CaPdZnGa (R3m)

This crystal was built from CaPdCuGa (R3m) by replacing Cu by Zn.

We optimised the atoms and lattice with plane-wave r2SCAN in our DFT code, keeping the symmetry. For comparison we relaxed it with PBEsol (our DFT code).

Computing times, on virtual CPUs of a shared AMD EPYC server
Method | k-points | One run
r2SCAN (our DFT code) | 12×12×12 | 83 s on 1 CPU
PBEsol (our DFT code) | 12×12×12 | 53 s on 1 CPU
TASK (VASP) | 12×12×12 | not given
r2SCAN+SOC (our DFT code) | 12×12×12 | 81 s on 2 CPUs
HSE06 (our DFT code) | 10×10×10 | 56 s on 8 CPUs
One run is the wall time to compute the 4-atom cell from scratch, at fixed geometry with those k-points, plus any analysis of its bands, orbitals and charges, which differs between methods.

The plasma energy is the unscreened one, from the bands' slopes on the Fermi surface, which was sampled on a fine grid of its own, and not on the k-mesh. It is not the plasmon's energy, which is shifted by transitions between bands. Among metals that have been measured, Drude fits to optical data mostly come within 10% of such values for simple and noble metals. They are up to about 40% lower for transition metals and their compounds, and lower still for strongly correlated ones. The mean over directions is a root mean square, and can be far from the value in any one direction: here the values in the basal plane and along c differ by a factor of up to 2.0. The resistivity is only the part that phonons cause in a perfect, ordered crystal, by the Boltzmann equation with harmonic phonons and no thermal expansion. In tests, half of 74 compounds measured 1.1 to 2 times r2SCAN's value, or 1.2 to 2.1 times PBEsol's, in part from their defects. A quarter measured more, carbides often several times as much, and a few about a third less than was computed. The mean over directions is the inverse of the mean conductivity, and is near a polycrystal's value.

data_CaPdZnGa
_symmetry_space_group_name_H-M 'R3m'
_symmetry_Int_Tables_number 160
_cell_length_a 4.359
_cell_length_b 4.359
_cell_length_c 15.112
_cell_angle_alpha 90
_cell_angle_beta 90
_cell_angle_gamma 120
loop_
_atom_site_label
_atom_site_fract_x
_atom_site_fract_y
_atom_site_fract_z
Ca1 0 0 0.0049
Zn1 0 0 0.2017
Ga1 0 0 0.4747
Pd1 0 0 0.8128

Property | Method and value
Formation energy (eV/atom) | r2SCAN gives −0.569, PBEsol gives −0.531
Volume per atom (Å³) | r2SCAN gives 20.72, PBEsol gives 20.21
Resistivity from phonons at 300 K (mean over directions), in μΩ cm | r2SCAN gives 29.0, PBEsol gives 32.0
Drude plasma energy (mean over directions), in eV | r2SCAN gives 5.74, PBEsol gives 5.67

It has no band gap in r2SCAN. It has none in HSE06 either.

At 0 K, r2SCAN finds no imaginary vibration in a supercell of 256 atoms.